Relaxed structures from a DFT study of Cd on W's site in WSe2 (P63/mmc)

They can include metastable forms and reference structures, such as a clean host or a free molecule. Learned potentials proposed many of the starting structures, and made any amorphous part.

A periodic cell (CdSe36W17, charge -2), relaxed in r2SCAN+rVV10:
54
Lattice="9.9001 0 0 4.95 8.5737 0 0 0 13.1509" pbc="T T T"
Se 1.788 0.84 1.569
Se 4.935 0.95 1.616
Se 8.109 0.86 1.583
Se 3.304 3.826 1.638
Se 6.621 3.816 1.638
Se 9.882 3.975 1.58
Se 4.959 6.709 1.648
Se 8.292 6.681 1.554
Se 11.529 6.661 1.573
W 3.344 1.914 3.281
W 6.523 1.898 3.285
Cd 9.923 1.92 3.287
W 4.965 4.783 3.284
W 11.567 4.844 3.284
W 8.239 4.891 3.283
W 6.727 7.542 3.283
W 13.105 7.542 3.283
W 9.893 7.588 3.282
Se 4.933 0.948 4.949
Se 3.302 3.824 4.929
Se 6.622 3.815 4.929
Se 4.96 6.709 4.921
Se 1.79 0.837 4.995
Se 8.106 0.856 4.987
Se 9.884 3.979 4.993
Se 8.292 6.682 5.011
Se 11.529 6.66 4.993
Se 3.298 1.905 8.195
Se 6.599 1.902 8.194
Se 9.899 1.903 8.196
Se 4.948 4.763 8.195
Se 8.248 4.762 8.194
Se 11.547 4.76 8.191
Se 6.597 7.621 8.195
Se 9.899 7.624 8.2
Se 13.197 7.621 8.193
W 1.658 0.956 9.861
W 4.953 0.963 9.862
W 8.252 0.955 9.86
W 3.301 3.814 9.86
W 6.605 3.813 9.86
W 9.905 3.818 9.859
W 4.954 6.673 9.86
W 8.251 6.67 9.86
W 11.559 6.668 9.86
Se 3.296 1.903 11.53
Se 6.6 1.901 11.528
Se 9.898 1.904 11.524
Se 4.949 4.761 11.524
Se 8.248 4.76 11.525
Se 11.548 4.761 11.526
Se 6.599 7.621 11.527
Se 9.901 7.619 11.521
Se 13.197 7.621 11.527

A periodic cell (CdSe36W17, charge -2, atomic moments summing to 1.7 μB), relaxed in r2SCAN+rVV10:
54
Lattice="9.9001 0 0 4.95 8.5737 0 0 0 13.1509" pbc="T T T"
Se 1.794 0.845 1.564
Se 4.965 0.933 1.565
Se 8.152 0.895 1.597
Se 6.612 3.809 1.643
Se 9.882 4.006 1.558
Se 4.952 6.673 1.641
Se 8.278 6.691 1.571
Se 11.54 6.703 1.569
Se 3.259 3.787 1.665
W 3.398 1.826 3.286
W 6.5 1.874 3.282
Cd 9.966 1.959 3.286
W 4.941 4.756 3.284
W 8.221 4.88 3.284
W 11.531 4.89 3.283
W 6.676 7.534 3.284
W 13.132 7.546 3.286
W 9.908 7.631 3.284
Se 3.258 3.789 4.903
Se 6.613 3.808 4.922
Se 4.953 6.672 4.93
Se 1.795 0.844 5.004
Se 4.969 0.932 5.004
Se 8.152 0.892 4.973
Se 9.881 4.005 5.011
Se 8.278 6.69 4.997
Se 11.539 6.698 4.999
Se 3.298 1.902 8.195
Se 6.599 1.901 8.194
Se 9.898 1.904 8.195
Se 4.946 4.761 8.195
Se 8.247 4.76 8.194
Se 11.547 4.76 8.193
Se 6.595 7.62 8.195
Se 9.897 7.622 8.2
Se 13.198 7.624 8.191
W 1.656 0.954 9.859
W 4.954 0.961 9.861
W 8.253 0.956 9.86
W 3.302 3.812 9.86
W 6.602 3.811 9.86
W 9.903 3.817 9.86
W 4.951 6.672 9.86
W 8.249 6.67 9.86
W 11.558 6.67 9.858
Se 3.296 1.902 11.527
Se 6.601 1.901 11.529
Se 9.898 1.904 11.524
Se 4.947 4.76 11.524
Se 8.246 4.76 11.523
Se 11.548 4.761 11.524
Se 6.596 7.619 11.525
Se 9.9 7.617 11.52
Se 13.197 7.622 11.525

A periodic cell (CdSe36W17), relaxed in r2SCAN+rVV10:
54
Lattice="9.9001 0 0 4.95 8.5737 0 0 0 13.1509" pbc="T T T"
Se 8.293 6.696 1.531
Se 1.822 0.804 1.555
Se 4.984 0.947 1.6
Se 8.204 0.921 1.608
Se 6.611 3.81 1.637
Se 9.861 4.043 1.558
Se 4.954 6.668 1.633
Se 11.56 6.707 1.598
Se 3.246 3.781 1.671
W 3.366 1.806 3.288
W 6.555 1.896 3.287
Cd 10.057 2.005 3.286
W 4.948 4.758 3.287
W 8.181 4.931 3.289
W 11.498 4.875 3.288
W 6.704 7.475 3.285
W 9.908 7.629 3.287
W 13.175 7.577 3.287
Se 3.247 3.781 4.905
Se 6.61 3.81 4.938
Se 4.955 6.669 4.939
Se 1.82 0.805 5.015
Se 4.987 0.946 4.975
Se 8.206 0.921 4.965
Se 9.861 4.045 5.021
Se 8.291 6.698 5.044
Se 11.561 6.706 4.976
Se 3.31 1.91 8.2
Se 6.61 1.91 8.2
Se 9.911 1.911 8.197
Se 4.955 4.766 8.199
Se 8.256 4.768 8.203
Se 11.56 4.769 8.198
Se 6.607 7.625 8.205
Se 9.911 7.63 8.204
Se 13.21 7.628 8.199
W 1.665 0.962 9.864
W 4.965 0.966 9.863
W 8.266 0.963 9.863
W 3.312 3.818 9.862
W 6.61 3.818 9.863
W 9.914 3.821 9.861
W 4.961 6.675 9.862
W 8.262 6.677 9.862
W 11.568 6.677 9.862
Se 3.31 1.91 11.527
Se 6.611 1.91 11.526
Se 9.911 1.912 11.527
Se 4.956 4.765 11.526
Se 8.257 4.767 11.52
Se 11.56 4.769 11.525
Se 6.607 7.624 11.523
Se 9.913 7.626 11.521
Se 13.21 7.627 11.525

A periodic cell (CdSe36W17, atomic moments summing to 1.6 μB), relaxed in r2SCAN+rVV10:
54
Lattice="9.9001 0 0 4.95 8.5737 0 0 0 13.1509" pbc="T T T"
Se 8.29 6.697 1.54
Se 1.804 0.82 1.574
Se 4.952 0.93 1.574
Se 8.154 0.885 1.645
Se 6.62 3.806 1.637
Se 9.861 4.017 1.572
Se 4.957 6.677 1.627
Se 11.518 6.68 1.569
Se 3.28 3.806 1.653
W 3.373 1.863 3.281
W 6.498 1.894 3.292
Cd 10 1.976 3.286
W 4.962 4.77 3.284
W 8.201 4.919 3.286
W 11.546 4.861 3.286
W 6.701 7.494 3.283
W 13.138 7.528 3.278
W 9.89 7.618 3.284
Se 8.147 0.891 4.926
Se 3.28 3.803 4.915
Se 6.618 3.811 4.939
Se 4.954 6.681 4.936
Se 1.798 0.816 4.99
Se 4.937 0.927 4.996
Se 9.867 4.021 5.001
Se 8.29 6.696 5.029
Se 11.527 6.689 4.997
Se 3.296 1.903 8.2
Se 6.597 1.902 8.199
Se 9.898 1.903 8.197
Se 4.945 4.76 8.197
Se 8.245 4.761 8.199
Se 11.547 4.76 8.197
Se 6.595 7.617 8.201
Se 9.898 7.622 8.203
Se 13.197 7.62 8.199
W 1.653 0.956 9.86
W 4.953 0.959 9.86
W 8.255 0.957 9.859
W 3.303 3.814 9.86
W 6.601 3.814 9.859
W 9.903 3.814 9.858
W 4.952 6.67 9.86
W 8.251 6.671 9.859
W 11.556 6.67 9.859
Se 3.296 1.903 11.522
Se 6.598 1.902 11.52
Se 9.897 1.904 11.522
Se 4.946 4.759 11.521
Se 8.245 4.76 11.518
Se 11.547 4.76 11.519
Se 6.596 7.617 11.519
Se 9.899 7.618 11.516
Se 13.197 7.619 11.52

A periodic cell (CdSe36W17, charge +2), relaxed in r2SCAN+rVV10:
54
Lattice="9.9001 0 0 4.95 8.5737 0 0 0 13.1509" pbc="T T T"
Se 1.828 0.82 1.55
Se 8.284 6.717 1.54
Se 8.223 0.894 1.613
Se 5.017 0.95 1.602
Se 9.842 4.026 1.559
Se 4.972 6.663 1.621
Se 11.534 6.671 1.586
Se 3.258 3.787 1.661
Se 6.617 3.795 1.651
W 13.165 7.576 3.241
W 3.358 1.821 3.268
W 6.552 1.889 3.336
Cd 10.036 1.994 3.286
W 4.953 4.76 3.287
W 8.2 4.92 3.28
W 11.507 4.861 3.302
W 6.704 7.496 3.297
W 9.916 7.634 3.287
Se 3.255 3.787 4.91
Se 4.945 6.68 4.927
Se 1.792 0.796 5.009
Se 4.936 0.943 4.986
Se 8.189 0.947 4.965
Se 6.614 3.829 4.953
Se 9.878 4.04 5.027
Se 8.305 6.681 5.035
Se 11.576 6.729 4.975
Se 3.312 1.91 8.206
Se 6.613 1.903 8.201
Se 9.91 1.908 8.202
Se 4.954 4.768 8.205
Se 8.258 4.767 8.206
Se 11.561 4.77 8.203
Se 6.606 7.622 8.209
Se 9.909 7.627 8.209
Se 13.213 7.628 8.205
W 1.665 0.967 9.864
W 4.971 0.964 9.863
W 8.262 0.96 9.862
W 3.311 3.817 9.863
W 6.613 3.821 9.856
W 9.919 3.821 9.86
W 4.964 6.678 9.868
W 8.26 6.675 9.862
W 11.568 6.684 9.862
Se 3.311 1.909 11.523
Se 6.614 1.912 11.519
Se 9.907 1.913 11.522
Se 4.957 4.764 11.52
Se 8.255 4.767 11.516
Se 11.561 4.77 11.518
Se 6.609 7.625 11.517
Se 9.909 7.625 11.516
Se 13.206 7.632 11.525

A periodic cell (CdSe36W17, charge -1, atomic moments summing to 0.8 μB), relaxed in r2SCAN+rVV10:
54
Lattice="9.9001 0 0 4.95 8.5737 0 0 0 13.1509" pbc="T T T"
Se 8.281 6.688 1.546
Se 1.797 0.816 1.563
Se 4.949 0.941 1.598
Se 8.151 0.893 1.618
Se 6.609 3.803 1.645
Se 9.86 4.012 1.567
Se 4.943 6.682 1.642
Se 11.532 6.686 1.59
Se 3.268 3.799 1.659
W 3.353 1.85 3.285
W 6.515 1.882 3.293
Cd 9.987 1.964 3.304
W 4.948 4.766 3.29
W 8.201 4.908 3.288
W 11.525 4.856 3.285
W 6.695 7.504 3.284
W 9.885 7.614 3.286
W 13.131 7.554 3.293
Se 3.264 3.796 4.913
Se 6.61 3.805 4.934
Se 4.948 6.683 4.936
Se 1.798 0.813 5.007
Se 4.942 0.938 4.977
Se 8.136 0.883 4.98
Se 9.857 4.019 5.011
Se 8.28 6.691 5.024
Se 11.526 6.678 4.985
Se 3.297 1.904 8.194
Se 6.598 1.902 8.193
Se 9.899 1.903 8.193
Se 4.945 4.761 8.194
Se 8.246 4.761 8.194
Se 11.547 4.761 8.191
Se 6.596 7.62 8.196
Se 9.898 7.623 8.198
Se 13.197 7.622 8.191
W 1.655 0.956 9.857
W 4.953 0.961 9.857
W 8.253 0.956 9.855
W 3.301 3.813 9.857
W 6.602 3.813 9.856
W 9.904 3.817 9.855
W 4.952 6.672 9.856
W 8.251 6.671 9.857
W 11.557 6.67 9.855
Se 3.296 1.903 11.522
Se 6.6 1.901 11.521
Se 9.897 1.904 11.518
Se 4.946 4.76 11.518
Se 8.247 4.759 11.517
Se 11.547 4.761 11.519
Se 6.596 7.619 11.519
Se 9.9 7.618 11.515
Se 13.197 7.621 11.519

A periodic cell (CdSe36W17, charge -1, atomic moments summing to 2.5 μB), relaxed in r2SCAN+rVV10:
54
Lattice="9.9001 0 0 4.95 8.5737 0 0 0 13.1509" pbc="T T T"
Se 1.79 0.857 1.542
Se 4.985 0.943 1.591
Se 8.165 0.882 1.578
Se 3.27 3.801 1.65
Se 6.614 3.801 1.65
Se 9.873 3.978 1.553
Se 4.957 6.671 1.632
Se 8.268 6.689 1.587
Se 11.534 6.677 1.586
W 3.363 1.843 3.272
W 6.529 1.873 3.305
Cd 9.958 1.951 3.285
W 4.945 4.759 3.284
W 8.247 4.856 3.286
W 11.526 4.853 3.292
W 6.672 7.569 3.285
W 9.908 7.629 3.284
W 13.139 7.572 3.267
Se 3.272 3.791 4.915
Se 6.609 3.816 4.937
Se 4.947 6.68 4.923
Se 1.766 0.849 5.011
Se 4.94 0.939 4.982
Se 8.145 0.906 4.995
Se 9.889 3.991 5.03
Se 8.272 6.682 4.982
Se 11.555 6.706 4.978
Se 3.298 1.904 8.197
Se 6.599 1.903 8.194
Se 9.899 1.904 8.193
Se 4.946 4.762 8.194
Se 8.247 4.761 8.196
Se 11.549 4.762 8.194
Se 6.595 7.619 8.197
Se 9.898 7.621 8.2
Se 13.2 7.622 8.195
W 1.653 0.955 9.86
W 4.953 0.959 9.86
W 8.254 0.956 9.859
W 3.302 3.813 9.86
W 6.6 3.812 9.858
W 9.903 3.815 9.859
W 4.951 6.669 9.861
W 8.249 6.67 9.859
W 11.556 6.67 9.859
Se 3.298 1.903 11.525
Se 6.601 1.904 11.523
Se 9.899 1.905 11.525
Se 4.947 4.759 11.525
Se 8.246 4.76 11.521
Se 11.549 4.761 11.522
Se 6.597 7.619 11.523
Se 9.899 7.619 11.519
Se 13.198 7.621 11.525

A periodic cell (CdSe36W17, charge +1, atomic moments summing to 0.8 μB), relaxed in r2SCAN+rVV10:
54
Lattice="9.9001 0 0 4.95 8.5737 0 0 0 13.1509" pbc="T T T"
Se 8.286 6.707 1.527
Se 1.821 0.804 1.566
Se 4.995 0.94 1.586
Se 8.22 0.916 1.645
Se 6.607 3.803 1.644
Se 9.845 4.041 1.566
Se 4.955 6.661 1.628
Se 11.539 6.698 1.582
Se 3.243 3.783 1.667
W 3.373 1.808 3.278
W 6.532 1.898 3.31
Cd 10.04 2 3.3
W 4.946 4.758 3.29
W 8.175 4.934 3.288
W 11.499 4.882 3.292
W 6.7 7.469 3.292
W 9.906 7.632 3.288
W 13.164 7.556 3.277
Se 3.241 3.778 4.906
Se 4.946 6.667 4.942
Se 1.806 0.792 5.005
Se 4.955 0.934 4.997
Se 8.194 0.928 4.952
Se 6.605 3.818 4.95
Se 9.858 4.048 5.019
Se 8.295 6.692 5.05
Se 11.551 6.713 4.991
Se 3.311 1.912 8.2
Se 6.612 1.909 8.198
Se 9.911 1.911 8.196
Se 4.954 4.767 8.198
Se 8.256 4.768 8.203
Se 11.562 4.77 8.199
Se 6.607 7.623 8.204
Se 9.912 7.629 8.205
Se 13.211 7.628 8.2
W 1.664 0.965 9.862
W 4.968 0.966 9.86
W 8.266 0.963 9.86
W 3.313 3.819 9.862
W 6.611 3.82 9.859
W 9.916 3.821 9.859
W 4.962 6.676 9.862
W 8.262 6.677 9.86
W 11.569 6.68 9.861
Se 3.311 1.91 11.523
Se 6.613 1.911 11.521
Se 9.91 1.912 11.524
Se 4.956 4.765 11.524
Se 8.256 4.767 11.517
Se 11.561 4.769 11.521
Se 6.607 7.624 11.518
Se 9.913 7.627 11.517
Se 13.21 7.629 11.524

A periodic cell (CdSe36W17, charge -4), relaxed in r2SCAN+rVV10:
54
Lattice="9.9001 0 0 4.95 8.5737 0 0 0 13.1509" pbc="T T T"
Se 4.967 0.932 1.548
Se 1.779 0.86 1.576
Se 8.143 0.892 1.587
Se 6.608 3.816 1.637
Se 9.886 3.997 1.559
Se 4.958 6.67 1.647
Se 8.273 6.695 1.58
Se 11.544 6.709 1.559
Se 3.263 3.789 1.661
W 3.415 1.829 3.286
W 6.48 1.877 3.279
Cd 9.944 1.948 3.284
W 4.942 4.755 3.285
W 8.236 4.877 3.278
W 11.538 4.9 3.282
W 6.678 7.547 3.292
W 13.126 7.529 3.292
W 9.911 7.633 3.285
Se 3.261 3.792 4.907
Se 6.615 3.813 4.918
Se 4.957 6.662 4.938
Se 1.788 0.854 5.004
Se 4.975 0.932 5.018
Se 8.146 0.885 4.984
Se 9.886 3.984 4.999
Se 8.277 6.688 4.99
Se 11.539 6.7 5.013
Se 3.298 1.902 8.186
Se 6.603 1.896 8.186
Se 9.901 1.907 8.196
Se 4.95 4.762 8.185
Se 8.244 4.761 8.188
Se 11.549 4.76 8.186
Se 6.594 7.614 8.187
Se 9.9 7.622 8.194
Se 13.196 7.625 8.18
W 1.662 0.947 9.857
W 4.953 0.964 9.86
W 8.25 0.954 9.859
W 3.303 3.811 9.859
W 6.601 3.805 9.859
W 9.902 3.827 9.862
W 4.948 6.673 9.859
W 8.247 6.669 9.859
W 11.56 6.667 9.858
Se 3.296 1.903 11.534
Se 6.602 1.898 11.539
Se 9.902 1.905 11.522
Se 4.95 4.763 11.533
Se 8.24 4.762 11.53
Se 11.55 4.763 11.531
Se 6.596 7.619 11.532
Se 9.901 7.622 11.525
Se 13.195 7.627 11.532

A periodic cell (CdSe36W17, charge -3, atomic moments summing to 0.8 μB), relaxed in r2SCAN+rVV10:
54
Lattice="9.9001 0 0 4.95 8.5737 0 0 0 13.1509" pbc="T T T"
Se 1.785 0.84 1.568
Se 4.95 0.938 1.591
Se 8.14 0.888 1.612
Se 6.598 3.816 1.64
Se 9.872 3.983 1.562
Se 8.279 6.679 1.568
Se 11.529 6.681 1.569
Se 3.274 3.805 1.654
Se 4.948 6.693 1.657
W 3.37 1.869 3.288
W 6.498 1.894 3.289
Cd 9.969 1.952 3.298
W 4.941 4.768 3.29
W 8.217 4.878 3.285
W 11.54 4.868 3.287
W 6.704 7.538 3.291
W 13.099 7.537 3.295
W 9.894 7.6 3.288
Se 3.27 3.805 4.922
Se 6.603 3.816 4.933
Se 4.951 6.689 4.931
Se 1.793 0.835 5.014
Se 4.948 0.936 4.986
Se 8.136 0.881 4.977
Se 9.871 3.982 5.011
Se 8.28 6.676 5.007
Se 11.523 6.672 5.01
Se 3.297 1.903 8.187
Se 6.6 1.9 8.186
Se 9.899 1.905 8.191
Se 4.947 4.763 8.187
Se 8.247 4.761 8.187
Se 11.547 4.76 8.184
Se 6.596 7.618 8.187
Se 9.898 7.623 8.194
Se 13.196 7.624 8.182
W 1.659 0.952 9.855
W 4.953 0.965 9.857
W 8.251 0.955 9.855
W 3.3 3.813 9.856
W 6.603 3.81 9.855
W 9.902 3.821 9.856
W 4.951 6.674 9.856
W 8.248 6.669 9.856
W 11.56 6.667 9.854
Se 3.296 1.903 11.527
Se 6.602 1.9 11.528
Se 9.899 1.904 11.519
Se 4.948 4.761 11.523
Se 8.244 4.76 11.524
Se 11.547 4.762 11.524
Se 6.597 7.62 11.525
Se 9.9 7.619 11.518
Se 13.196 7.625 11.525

A periodic cell (CdSe76W37, charge -2, atomic moments summing to 1.7 μB), relaxed in r2SCAN+rVV10:
114
Lattice="-11.5501 -8.5737 0 -13.2001 5.7158 0 -6.6001 0 -13.1509" pbc="T T T"
Se -16.331 -7.725 -11.577
Se -18.155 -4.562 -11.578
Se -26.326 -1.948 -11.553
Se -16.502 -1.823 -11.557
Se -8.402 0.86 -11.554
Se -24.727 -4.782 -11.53
Se -21.433 -4.782 -11.508
Se -14.91 -4.799 -11.485
Se -9.971 -1.957 -11.543
Se -23.079 -1.915 -11.53
Se -13.236 -1.935 -11.53
Se -19.816 -1.836 -11.543
Se -24.784 0.926 -11.532
Se -11.616 0.918 -11.545
Se -21.475 0.972 -11.531
Se -18.169 0.984 -11.529
Se -14.857 0.951 -11.535
Se -19.816 3.834 -11.505
Se -16.454 3.77 -11.547
W -14.729 -6.76 -9.863
Cd -18.122 -6.648 -9.863
W -26.369 -3.835 -9.863
W -23.086 -3.821 -9.864
W -13.227 -3.835 -9.863
W -19.841 -3.696 -9.864
W -16.52 -3.66 -9.863
W -24.729 -0.978 -9.864
W -11.596 -0.981 -9.863
W -8.353 -1.03 -9.863
W -21.454 -0.92 -9.864
W -18.154 -0.911 -9.863
W -14.864 -0.937 -9.863
W -23.15 1.883 -9.863
W -19.824 1.922 -9.863
W -16.492 1.899 -9.863
W -13.22 1.886 -9.863
W -10.01 1.861 -9.864
W -18.074 4.67 -9.863
Se -21.433 -4.782 -8.22
Se -14.909 -4.799 -8.241
Se -11.583 -4.791 -8.195
Se -9.97 -1.957 -8.183
Se -26.325 -1.947 -8.173
Se -23.079 -1.915 -8.197
Se -13.236 -1.935 -8.197
Se -19.817 -1.836 -8.184
Se -16.503 -1.823 -8.169
Se -11.615 0.918 -8.182
Se -8.402 0.861 -8.173
Se -21.475 0.972 -8.195
Se -18.169 0.984 -8.197
Se -14.857 0.951 -8.191
Se -19.816 3.834 -8.221
Se -16.453 3.77 -8.179
Se -13.177 3.792 -8.197
Se -16.331 -7.725 -8.149
Se -18.155 -4.561 -8.149
Se -18.148 -6.668 -4.964
Se -14.845 -6.668 -4.954
Se -23.1 -3.807 -4.951
Se -19.803 -3.808 -4.957
Se -16.497 -3.81 -4.958
Se -13.198 -3.813 -4.951
Se -18.151 -0.952 -4.953
Se -14.847 -0.952 -4.951
Se -11.549 -0.953 -4.953
Se -8.249 -0.954 -4.958
Se -4.949 -0.954 -4.955
Se -19.8 1.906 -4.953
Se -16.5 1.906 -4.951
Se -13.2 1.908 -4.952
Se -9.901 1.908 -4.958
Se -11.548 -6.667 -4.944
Se -9.902 -3.812 -4.949
Se -21.452 -0.953 -4.949
Se -14.849 4.766 -4.95
W -13.2 -7.62 -3.281
W -21.451 -4.762 -3.287
W -18.149 -4.761 -3.296
W -14.849 -4.763 -3.287
W -11.55 -4.762 -3.279
W -8.249 -4.763 -3.287
W -23.099 -1.905 -3.279
W -19.801 -1.905 -3.287
W -16.499 -1.906 -3.289
W -13.199 -1.906 -3.287
W -9.898 -1.905 -3.288
W -6.599 -1.905 -3.288
W -18.15 0.953 -3.287
W -14.849 0.954 -3.287
W -11.549 0.954 -3.29
W -8.249 0.953 -3.296
W -4.948 0.954 -3.293
W -16.5 3.812 -3.287
W -13.199 3.812 -3.286
Se -14.853 -6.668 -1.62
Se -11.55 -6.668 -1.611
Se -23.099 -3.813 -1.618
Se -19.798 -3.812 -1.625
Se -16.502 -3.812 -1.625
Se -13.202 -3.809 -1.618
Se -9.897 -3.808 -1.618
Se -6.6 -3.81 -1.621
Se -21.447 -0.951 -1.617
Se -18.149 -0.953 -1.624
Se -14.85 -0.953 -1.624
Se -11.549 -0.951 -1.623
Se -8.248 -0.949 -1.627
Se -4.95 -0.95 -1.624
Se -16.5 1.906 -1.623
Se -13.198 1.906 -1.622
Se -9.897 1.904 -1.627
Se -6.6 1.907 -1.631
Se -14.85 4.763 -1.618

A periodic cell (CdSe76W37), relaxed in r2SCAN+rVV10:
114
Lattice="-11.5501 -8.5737 0 -13.2001 5.7158 0 -6.6001 0 -13.1509" pbc="T T T"
Se -16.302 -7.732 -11.583
Se -18.146 -4.528 -11.584
Se -26.307 -1.944 -11.553
Se -16.487 -1.805 -11.559
Se -24.722 -4.779 -11.536
Se -21.428 -4.774 -11.515
Se -14.921 -4.803 -11.479
Se -9.955 -1.953 -11.535
Se -23.075 -1.913 -11.53
Se -13.225 -1.935 -11.535
Se -19.811 -1.831 -11.538
Se -24.781 0.934 -11.536
Se -11.606 0.925 -11.54
Se -8.376 0.873 -11.546
Se -21.47 0.971 -11.536
Se -18.167 0.987 -11.532
Se -14.848 0.957 -11.534
Se -19.805 3.828 -11.517
Se -16.449 3.771 -11.54
W -14.733 -6.789 -9.863
Cd -18.085 -6.623 -9.864
W -26.355 -3.83 -9.863
W -23.083 -3.823 -9.864
W -13.223 -3.831 -9.863
W -19.84 -3.703 -9.864
W -16.545 -3.642 -9.863
W -24.722 -0.964 -9.864
W -11.59 -0.978 -9.864
W -8.325 -1.009 -9.864
W -21.452 -0.919 -9.864
W -18.141 -0.904 -9.863
W -14.845 -0.938 -9.863
W -23.138 1.878 -9.864
W -19.823 1.924 -9.863
W -16.492 1.899 -9.863
W -13.211 1.9 -9.863
W -9.98 1.862 -9.864
W -18.087 4.672 -9.863
Se -21.428 -4.774 -8.212
Se -14.92 -4.804 -8.248
Se -11.581 -4.782 -8.191
Se -9.955 -1.953 -8.192
Se -26.306 -1.944 -8.174
Se -23.075 -1.913 -8.197
Se -13.224 -1.935 -8.192
Se -19.811 -1.831 -8.188
Se -16.487 -1.805 -8.167
Se -11.605 0.925 -8.187
Se -8.376 0.874 -8.182
Se -21.471 0.971 -8.191
Se -18.167 0.987 -8.194
Se -14.848 0.957 -8.192
Se -19.805 3.828 -8.21
Se -16.449 3.771 -8.186
Se -13.171 3.795 -8.19
Se -16.302 -7.733 -8.144
Se -18.146 -4.529 -8.143
Se -18.147 -6.668 -4.962
Se -14.843 -6.668 -4.952
Se -19.802 -3.808 -4.954
Se -16.496 -3.808 -4.955
Se -13.199 -3.813 -4.95
Se -18.15 -0.951 -4.952
Se -14.847 -0.951 -4.951
Se -11.549 -0.952 -4.953
Se -8.249 -0.954 -4.955
Se -4.948 -0.955 -4.952
Se -19.801 1.906 -4.951
Se -16.5 1.906 -4.95
Se -13.2 1.908 -4.951
Se -9.901 1.907 -4.956
Se -11.547 -6.667 -4.942
Se -23.099 -3.807 -4.949
Se -9.901 -3.812 -4.948
Se -21.452 -0.953 -4.948
Se -14.849 4.766 -4.948
W -13.199 -7.62 -3.28
W -21.45 -4.763 -3.288
W -18.149 -4.762 -3.295
W -14.849 -4.763 -3.288
W -11.55 -4.762 -3.28
W -8.249 -4.763 -3.286
W -23.098 -1.905 -3.279
W -19.799 -1.905 -3.287
W -16.498 -1.905 -3.289
W -13.199 -1.905 -3.288
W -9.898 -1.904 -3.288
W -6.6 -1.905 -3.287
W -18.15 0.954 -3.287
W -14.849 0.954 -3.287
W -11.549 0.954 -3.289
W -8.249 0.954 -3.296
W -4.948 0.953 -3.293
W -16.499 3.811 -3.286
W -13.199 3.811 -3.287
Se -14.853 -6.668 -1.622
Se -11.548 -6.667 -1.612
Se -23.098 -3.814 -1.621
Se -19.797 -3.812 -1.627
Se -16.501 -3.811 -1.626
Se -13.203 -3.808 -1.621
Se -9.897 -3.806 -1.62
Se -6.601 -3.811 -1.622
Se -21.445 -0.951 -1.619
Se -18.148 -0.952 -1.625
Se -14.849 -0.952 -1.625
Se -11.549 -0.951 -1.625
Se -8.248 -0.948 -1.627
Se -4.95 -0.95 -1.624
Se -16.5 1.905 -1.623
Se -13.199 1.906 -1.623
Se -9.897 1.904 -1.628
Se -6.599 1.907 -1.632
Se -14.85 4.762 -1.62

A periodic cell (CdSe76W37, charge -1, atomic moments summing to 0.9 μB), relaxed in r2SCAN+rVV10:
114
Lattice="-11.5501 -8.5737 0 -13.2001 5.7158 0 -6.6001 0 -13.1509" pbc="T T T"
Se -16.336 -7.739 -11.578
Se -18.173 -4.572 -11.566
Se -8.421 0.851 -11.553
Se -24.734 -4.78 -11.528
Se -21.44 -4.784 -11.502
Se -14.908 -4.795 -11.493
Se -9.987 -1.963 -11.544
Se -26.343 -1.944 -11.54
Se -23.091 -1.915 -11.528
Se -13.246 -1.936 -11.528
Se -19.83 -1.832 -11.538
Se -16.513 -1.834 -11.546
Se -24.791 0.924 -11.529
Se -14.866 0.946 -11.532
Se -11.627 0.916 -11.539
Se -21.482 0.974 -11.529
Se -18.179 0.982 -11.527
Se -19.823 3.846 -11.493
Se -16.455 3.759 -11.544
Cd -18.12 -6.659 -9.851
W -14.756 -6.74 -9.859
W -26.378 -3.841 -9.859
W -23.096 -3.82 -9.859
W -13.235 -3.836 -9.859
W -19.839 -3.695 -9.859
W -16.523 -3.685 -9.859
W -24.737 -0.977 -9.859
W -11.607 -0.986 -9.859
W -8.386 -1.028 -9.858
W -21.47 -0.919 -9.859
W -18.167 -0.911 -9.859
W -14.871 -0.941 -9.859
W -23.155 1.879 -9.859
W -19.831 1.921 -9.859
W -16.503 1.89 -9.859
W -13.231 1.89 -9.859
W -10.022 1.856 -9.858
W -18.059 4.682 -9.859
Se -21.44 -4.783 -8.215
Se -14.908 -4.795 -8.225
Se -11.591 -4.792 -8.19
Se -9.988 -1.964 -8.174
Se -26.343 -1.944 -8.178
Se -23.092 -1.914 -8.19
Se -13.246 -1.937 -8.19
Se -19.83 -1.832 -8.18
Se -16.513 -1.834 -8.172
Se -8.425 0.849 -8.159
Se -14.866 0.946 -8.186
Se -11.629 0.915 -8.178
Se -21.482 0.974 -8.189
Se -18.179 0.981 -8.191
Se -19.822 3.846 -8.224
Se -16.454 3.758 -8.174
Se -13.185 3.793 -8.19
Se -16.333 -7.741 -8.137
Se -18.174 -4.569 -8.148
Se -18.148 -6.668 -4.96
Se -14.844 -6.667 -4.95
Se -19.802 -3.808 -4.952
Se -16.496 -3.809 -4.953
Se -8.249 -0.955 -4.954
Se -4.948 -0.955 -4.951
Se -9.901 1.908 -4.953
Se -11.548 -6.667 -4.94
Se -23.099 -3.807 -4.947
Se -13.198 -3.812 -4.947
Se -9.902 -3.812 -4.946
Se -21.452 -0.952 -4.946
Se -18.15 -0.952 -4.95
Se -14.848 -0.952 -4.948
Se -11.549 -0.953 -4.949
Se -19.8 1.906 -4.95
Se -16.5 1.906 -4.948
Se -13.2 1.908 -4.948
Se -14.849 4.767 -4.946
W -13.2 -7.62 -3.278
W -21.45 -4.763 -3.285
W -18.149 -4.762 -3.292
W -14.849 -4.762 -3.285
W -11.55 -4.762 -3.277
W -8.249 -4.762 -3.284
W -23.098 -1.905 -3.277
W -19.8 -1.905 -3.285
W -16.499 -1.906 -3.286
W -13.199 -1.906 -3.284
W -9.898 -1.905 -3.285
W -6.599 -1.905 -3.285
W -18.15 0.953 -3.285
W -14.849 0.954 -3.285
W -11.549 0.954 -3.286
W -8.249 0.953 -3.293
W -4.948 0.954 -3.291
W -16.499 3.812 -3.284
W -13.199 3.812 -3.284
Se -14.853 -6.667 -1.618
Se -11.549 -6.668 -1.609
Se -23.099 -3.813 -1.617
Se -19.797 -3.811 -1.623
Se -16.501 -3.811 -1.623
Se -13.202 -3.809 -1.616
Se -9.897 -3.808 -1.616
Se -6.6 -3.81 -1.619
Se -21.446 -0.951 -1.616
Se -18.148 -0.953 -1.622
Se -14.85 -0.952 -1.621
Se -11.549 -0.951 -1.621
Se -8.248 -0.949 -1.624
Se -4.95 -0.95 -1.622
Se -16.5 1.905 -1.621
Se -13.199 1.907 -1.62
Se -9.897 1.904 -1.624
Se -6.599 1.907 -1.629
Se -14.85 4.762 -1.616
